Relaxed structures: InGaP2

Films of InGaP2 with (11-20) faces were cut to different thicknesses. Each has the bulk's composition, and bare surfaces. The in-plane lattice was held at the bulk's, and all atoms relaxed.

InGaP2 (R-3m), relaxed in HSE06:
{"group": "R-3m", "cell": {"a": 4.001, "c": 40.131}, "sites": [["Ga", "6c", 0, 0, 0.2853], ["In", "6c", 0, 0, 0.2194], ["P", "6c", 0, 0, 0.0275], ["P", "6c", 0, 0, 0.4728]]}

InGaP2 (R-3m), relaxed in r2SCAN+rVV10:
{"group": "R-3m", "cell": {"a": 3.979, "c": 40.02}, "sites": [["Ga", "6c", 0, 0, 0.2853], ["In", "6c", 0, 0, 0.2198], ["P", "6c", 0, 0, 0.0276], ["P", "6c", 0, 0, 0.4727]]}

The (11-20) surface of InGaP2 (R-3m), 4.0 Å film, relaxed in HSE06:
16
Lattice="13.5714 -0.0003 0 -1.1793 6.8287 0 0 0 14.9899" pbc="T T F"
P 7.874 0.163 6.049
P 4.518 6.665 6.049
P 11.897 3.25 6.339
P 0.495 3.579 6.339
In 4.377 1.648 7.172
Ga 1.745 1.831 7.22
Ga 10.647 4.997 7.22
In 8.015 5.181 7.172
Ga 11.237 1.583 7.769
In 8.605 1.766 7.818
In 3.787 5.062 7.818
Ga 1.155 5.245 7.769
P 1.085 0.164 8.651
P 11.307 6.664 8.651
P 5.108 3.251 8.941
P 7.284 3.578 8.941

The (11-20) surface of InGaP2 (R-3m), 4.0 Å film, relaxed in PBEsol:
16
Lattice="13.5006 -0.0004 0 -1.1733 6.7935 0 0 0 14.9899" pbc="T T F"
P 7.838 0.162 6.022
P 4.489 6.631 6.022
P 11.828 3.225 6.321
P 0.499 3.568 6.321
In 4.348 1.61 7.212
Ga 1.742 1.848 7.249
Ga 10.586 4.945 7.249
In 7.979 5.183 7.212
Ga 11.172 1.548 7.741
Ga 1.155 5.245 7.741
In 8.566 1.787 7.778
In 3.762 5.007 7.778
P 1.086 0.171 8.668
P 11.242 6.622 8.668
P 5.076 3.234 8.968
P 7.251 3.559 8.968

The (11-20) surface of InGaP2 (R-3m), 4.0 Å film, relaxed in r2SCAN:
16
Lattice="13.5717 0.0025 0 -1.178 6.8208 0 0 0 14.9899" pbc="T T F"
P 7.875 0.162 6.044
P 4.519 6.661 6.044
P 11.896 3.25 6.357
P 0.498 3.574 6.357
In 4.37 1.658 7.162
Ga 1.751 1.827 7.212
Ga 10.642 4.997 7.212
In 8.024 5.166 7.162
Ga 11.231 1.586 7.778
In 8.613 1.755 7.828
In 3.781 5.068 7.828
Ga 1.162 5.237 7.778
P 1.087 0.163 8.633
P 11.307 6.66 8.633
P 5.108 3.251 8.946
P 7.286 3.572 8.946

The (11-20) surface of InGaP2 (R-3m), 6.0 Å film, relaxed in HSE06:
24
Lattice="13.5714 -0.0003 0 -1.1793 6.8287 0 0 0 16.9798" pbc="T T F"
P 7.823 0.388 6.174
P 4.569 6.44 6.174
P 11.919 3.088 6.403
P 0.473 3.741 6.403
In 4.33 1.563 6.711
In 8.062 5.265 6.711
Ga 1.708 1.868 6.91
Ga 10.684 4.96 6.91
P 1.08 0.132 8.49
In 8.638 1.33 8.49
Ga 11.216 2.059 8.49
P 5.122 3.271 8.49
P 7.27 3.557 8.49
Ga 1.176 4.77 8.49
In 3.754 5.498 8.49
P 11.312 6.696 8.49
Ga 1.708 1.868 10.07
Ga 10.684 4.96 10.07
In 4.33 1.563 10.269
In 8.062 5.265 10.269
P 11.919 3.088 10.576
P 0.473 3.741 10.576
P 7.823 0.388 10.806
P 4.569 6.44 10.806

The (11-20) surface of InGaP2 (R-3m), 6.0 Å film, relaxed in PBEsol:
24
Lattice="13.5006 -0.0004 0 -1.1733 6.7935 0 0 0 16.9798" pbc="T T F"
P 7.781 0.403 6.169
P 4.546 6.39 6.169
P 11.852 3.059 6.397
P 0.475 3.734 6.397
In 4.295 1.543 6.732
In 8.032 5.25 6.732
Ga 1.708 1.876 6.946
Ga 10.619 4.917 6.946
P 1.08 0.125 8.49
In 8.609 1.304 8.49
Ga 11.155 2.062 8.49
P 5.09 3.26 8.49
P 7.238 3.533 8.49
Ga 1.173 4.731 8.49
In 3.718 5.489 8.49
P 11.247 6.668 8.49
Ga 1.708 1.876 10.034
Ga 10.619 4.917 10.034
In 4.295 1.543 10.248
In 8.032 5.25 10.248
P 11.852 3.059 10.583
P 0.475 3.734 10.583
P 7.781 0.403 10.811
P 4.546 6.39 10.811

The (11-20) surface of InGaP2 (R-3m), 6.0 Å film, relaxed in r2SCAN:
24
Lattice="13.5717 0.0025 0 -1.178 6.8208 0 0 0 16.9798" pbc="T T F"
P 7.824 0.389 6.167
P 4.57 6.435 6.167
P 11.915 3.091 6.408
P 0.479 3.732 6.408
In 4.319 1.567 6.704
In 8.075 5.256 6.704
Ga 1.711 1.867 6.919
Ga 10.683 4.956 6.919
P 1.081 0.131 8.49
In 8.651 1.32 8.49
Ga 11.212 2.06 8.49
P 5.123 3.272 8.49
P 7.271 3.552 8.49
Ga 1.181 4.763 8.49
In 3.743 5.503 8.49
P 11.313 6.692 8.49
Ga 1.711 1.867 10.061
Ga 10.683 4.956 10.061
In 4.319 1.567 10.276
In 8.075 5.256 10.276
P 11.915 3.091 10.572
P 0.479 3.732 10.572
P 7.824 0.389 10.813
P 4.57 6.435 10.813

The (11-20) surface of InGaP2 (R-3m), 8.0 Å film, relaxed in HSE06:
32
Lattice="13.5714 -0.0003 0 -1.1793 6.8287 0 0 0 18.9696" pbc="T T F"
P 7.836 0.355 6.083
P 4.556 6.473 6.083
P 11.915 3.116 6.464
P 0.477 3.713 6.464
In 4.324 1.544 6.806
In 8.068 5.284 6.806
Ga 1.718 1.861 7.058
Ga 10.674 4.967 7.058
In 8.637 1.418 8.306
In 3.755 5.411 8.306
Ga 11.237 1.962 8.435
Ga 1.155 4.866 8.435
P 5.122 3.24 8.508
P 7.27 3.588 8.508
P 1.083 0.157 8.558
P 11.309 6.671 8.558
P 11.899 3.257 10.411
P 0.493 3.571 10.411
P 7.86 0.174 10.462
Ga 1.745 1.452 10.535
Ga 10.648 5.377 10.535
P 4.532 6.655 10.462
In 4.345 1.996 10.664
In 8.047 4.832 10.664
Ga 11.264 1.553 11.912
Ga 1.128 5.276 11.912
In 8.658 1.87 12.163
In 3.734 4.959 12.163
P 1.067 0.298 12.506
P 11.325 6.53 12.506
P 5.146 3.059 12.887
P 7.246 3.769 12.887

The (11-20) surface of InGaP2 (R-3m), 8.0 Å film, relaxed in PBEsol:
32
Lattice="13.5006 -0.0004 0 -1.1733 6.7935 0 0 0 18.9696" pbc="T T F"
P 7.796 0.368 6.076
P 4.532 6.425 6.076
P 11.849 3.087 6.477
P 0.478 3.706 6.477
In 4.292 1.515 6.842
In 8.035 5.278 6.842
Ga 1.719 1.873 7.105
Ga 10.609 4.92 7.105
In 8.603 1.403 8.306
In 3.724 5.39 8.306
Ga 11.174 1.95 8.45
P 5.087 3.225 8.52
P 7.24 3.568 8.52
Ga 1.154 4.843 8.45
P 1.085 0.154 8.568
P 11.243 6.639 8.568
P 7.827 0.171 10.449
P 11.829 3.242 10.402
P 0.498 3.551 10.402
P 4.501 6.622 10.449
Ga 1.74 1.446 10.519
Ga 10.587 5.347 10.519
In 4.311 1.993 10.664
In 8.017 4.8 10.664
Ga 11.195 1.524 11.865
Ga 1.132 5.269 11.865
In 8.622 1.881 12.128
In 3.706 4.912 12.128
P 1.065 0.309 12.492
P 11.262 6.484 12.492
P 5.118 3.029 12.894
P 7.209 3.765 12.894

The (11-20) surface of InGaP2 (R-3m), 8.0 Å film, relaxed in r2SCAN:
32
Lattice="13.5717 0.0025 0 -1.178 6.8208 0 0 0 18.9696" pbc="T T F"
P 7.836 0.359 6.076
P 4.558 6.464 6.076
P 11.913 3.116 6.482
P 0.48 3.707 6.482
In 4.313 1.543 6.798
In 8.081 5.28 6.798
Ga 1.721 1.858 7.062
Ga 10.673 4.965 7.062
In 8.647 1.413 8.306
In 3.747 5.411 8.306
Ga 11.235 1.958 8.445
Ga 1.159 4.865 8.445
P 5.121 3.238 8.503
P 7.273 3.585 8.503
P 1.086 0.158 8.556
P 11.308 6.665 8.556
P 11.897 3.255 10.414
P 0.497 3.569 10.414
P 7.862 0.175 10.466
Ga 1.748 1.454 10.525
Ga 10.646 5.369 10.525
P 4.532 6.648 10.466
In 4.336 2 10.664
In 8.058 4.823 10.664
Ga 11.262 1.555 11.907
Ga 1.132 5.269 11.907
In 8.67 1.87 12.172
In 3.724 4.953 12.172
P 1.069 0.296 12.487
P 11.324 6.527 12.487
P 5.147 3.054 12.893
P 7.247 3.769 12.893

The (11-20) surface of InGaP2 (R-3m), 9.9 Å film, relaxed in HSE06:
40
Lattice="13.5714 -0.0003 0 -1.1793 6.8287 0 0 0 20.9595" pbc="T T F"
P 7.828 0.384 6.073
P 4.565 6.445 6.073
P 11.914 3.117 6.492
P 0.478 3.712 6.492
In 4.31 1.512 6.733
In 8.082 5.317 6.733
Ga 1.712 1.857 7.067
Ga 10.68 4.972 7.067
In 8.647 1.406 8.327
In 3.745 5.423 8.327
P 5.121 3.25 8.398
P 7.271 3.578 8.398
Ga 11.237 1.993 8.49
Ga 1.155 4.836 8.49
P 1.084 0.139 8.581
P 11.308 6.689 8.581
P 7.861 0.219 10.48
Ga 1.72 1.51 10.48
In 4.346 1.944 10.48
P 11.891 3.212 10.48
P 0.501 3.617 10.48
In 8.047 4.885 10.48
Ga 10.672 5.318 10.48
P 4.532 6.609 10.48
P 1.084 0.139 12.378
P 11.308 6.689 12.378
Ga 11.237 1.993 12.47
Ga 1.155 4.836 12.47
In 8.647 1.406 12.633
P 5.121 3.25 12.561
P 7.271 3.578 12.561
In 3.745 5.423 12.633
Ga 1.712 1.857 13.893
Ga 10.68 4.972 13.893
In 4.31 1.512 14.226
In 8.082 5.317 14.226
P 11.914 3.117 14.467
P 0.478 3.712 14.467
P 7.828 0.384 14.886
P 4.565 6.445 14.886

The (11-20) surface of InGaP2 (R-3m), 9.9 Å film, relaxed in PBEsol:
40
Lattice="13.5006 -0.0004 0 -1.1733 6.7935 0 0 0 20.9595" pbc="T T F"
P 7.785 0.401 6.073
P 4.542 6.392 6.073
P 11.846 3.093 6.508
P 0.482 3.7 6.508
In 4.276 1.476 6.771
In 8.051 5.317 6.771
Ga 1.714 1.867 7.128
Ga 10.613 4.926 7.128
In 8.613 1.392 8.333
In 3.715 5.401 8.333
P 5.087 3.233 8.407
P 7.24 3.56 8.407
Ga 11.176 1.982 8.505
Ga 1.152 4.811 8.505
P 1.086 0.134 8.602
P 11.242 6.659 8.602
P 7.827 0.223 10.48
Ga 1.717 1.51 10.48
In 4.314 1.935 10.48
P 11.821 3.192 10.48
P 0.506 3.602 10.48
In 8.014 4.859 10.48
Ga 10.611 5.283 10.48
P 4.501 6.57 10.48
P 1.086 0.134 12.357
P 11.242 6.659 12.357
Ga 11.176 1.982 12.454
Ga 1.152 4.811 12.454
In 8.613 1.392 12.626
P 5.087 3.233 12.553
P 7.24 3.56 12.553
In 3.715 5.401 12.626
Ga 1.714 1.867 13.831
Ga 10.613 4.926 13.831
In 4.276 1.476 14.188
In 8.051 5.317 14.188
P 11.846 3.093 14.451
P 0.482 3.7 14.451
P 7.785 0.401 14.886
P 4.542 6.392 14.886

The (11-20) surface of InGaP2 (R-3m), 9.9 Å film, relaxed in r2SCAN:
40
Lattice="13.5717 0.0025 0 -1.178 6.8208 0 0 0 20.9595" pbc="T T F"
P 7.827 0.388 6.065
P 4.567 6.435 6.065
P 11.911 3.12 6.507
P 0.483 3.704 6.507
In 4.298 1.506 6.727
In 8.095 5.317 6.727
Ga 1.715 1.855 7.078
Ga 10.679 4.968 7.078
In 8.658 1.402 8.325
In 3.736 5.421 8.325
P 5.12 3.247 8.393
P 7.273 3.576 8.393
Ga 11.236 1.991 8.497
Ga 1.158 4.833 8.497
P 1.087 0.14 8.586
P 11.307 6.683 8.586
P 7.862 0.221 10.48
Ga 1.723 1.512 10.48
In 4.339 1.945 10.48
P 11.888 3.209 10.48
P 0.505 3.614 10.48
In 8.055 4.879 10.48
Ga 10.671 5.311 10.48
P 4.532 6.602 10.48
P 1.087 0.14 12.374
P 11.307 6.683 12.374
Ga 11.236 1.991 12.462
Ga 1.158 4.833 12.462
In 8.658 1.402 12.635
P 5.12 3.247 12.566
P 7.273 3.576 12.566
In 3.736 5.421 12.635
Ga 1.715 1.855 13.882
Ga 10.679 4.968 13.882
In 4.298 1.506 14.233
In 8.095 5.317 14.233
P 11.911 3.12 14.453
P 0.483 3.704 14.453
P 7.827 0.388 14.895
P 4.567 6.435 14.895

The (11-20) surface of InGaP2 (R-3m), 9.9 Å film, relaxed in r2SCAN+rVV10:
40
Lattice="13.5368 0.0071 0 -1.1726 6.7897 0 0 0 20.9595" pbc="T T F"
P 7.807 0.399 6.07
P 4.558 6.398 6.07
P 11.881 3.102 6.512
P 0.484 3.694 6.512
In 4.286 1.495 6.737
In 8.078 5.302 6.737
Ga 1.713 1.851 7.088
Ga 10.651 4.946 7.088
In 8.638 1.398 8.331
In 3.726 5.398 8.331
P 5.108 3.232 8.399
P 7.257 3.565 8.399
Ga 11.208 1.984 8.504
Ga 1.157 4.813 8.504
P 1.085 0.14 8.593
P 11.279 6.657 8.593
P 7.843 0.225 10.48
Ga 1.72 1.507 10.48
In 4.325 1.938 10.48
P 11.858 3.198 10.48
P 0.506 3.599 10.48
In 8.04 4.859 10.48
Ga 10.644 5.29 10.48
P 4.522 6.572 10.48
P 1.085 0.14 12.366
P 11.279 6.657 12.366
Ga 11.208 1.984 12.456
Ga 1.157 4.813 12.456
In 8.638 1.398 12.628
P 5.108 3.232 12.56
P 7.257 3.565 12.56
In 3.726 5.398 12.628
Ga 1.713 1.851 13.871
Ga 10.651 4.946 13.871
In 4.286 1.495 14.222
In 8.078 5.302 14.222
P 11.881 3.102 14.448
P 0.484 3.694 14.448
P 7.807 0.399 14.89
P 4.558 6.398 14.89
